Crystal record: HfWSe4 (Pc)

HfWSe4 was modelled from HfWO4 (Pc; itself made from HfO2 by substitution) by replacing O by Se.

Method
We optimised the atoms and lattice with plane-wave PBE in VASP, keeping the symmetry. We then ran r2SCAN (VASP) on the result. For comparison we relaxed it with the machine-learned potential PET-MAD-S 1.6.

Computing times, on virtual CPUs of a shared server
Method | k-points | One run
PBE (VASP) | 6×6×5 | 3.4 min on 8 CPUs
r2SCAN (VASP) | 6×6×5 | 4.1 min on 16 CPUs
PET-MAD-S 1.6 | n/a | under 1 s on 1 CPU
One run is the wall time to compute the 12-atom cell from scratch, at fixed geometry with those k-points, plus any analysis of its bands, orbitals and charges, which differs between methods.

The density of states is a broadened average over interpolated bands, and can be 20% or more from the value at the Fermi level itself.

Structure
The crystal is monoclinic (Pc). Its primitive cell in POSCAR format:
HfWSe4
1.0
1.2687 -6.2799 0
0 0 6.3733
-6.7252 -0.0909 0
Se Hf W
8 2 2
Direct
0.4289 0.4906 0.9799
0.5549 0.9957 0.511
0.5549 0.0043 0.011
0.4289 0.5094 0.4799
0.0823 0.0707 0.366
0.9411 0.5882 0.1503
0.9411 0.4118 0.6503
0.0823 0.9293 0.866
0.7089 0.6879 0.788
0.7089 0.3121 0.288
0.2837 0.1908 0.7048
0.2837 0.8092 0.2048

Properties
Property | Method and value
Formation energy (eV/atom) | PBE gives −0.523
Volume per atom (Å³) | PBE gives 22.49, PET-MAD-S 1.6 gives 22.06
Bulk modulus (GPa) | PET-MAD-S 1.6 gives 95
Density of states within 0.4 eV of E_F (states/eV per atom) | PBE gives 0.50, r2SCAN gives 0.44

It has no band gap in PBE, and the states at the Fermi level are mainly W d.

Stability
At 0 K, PET-MAD-S 1.6 finds no imaginary vibration at the zone centre.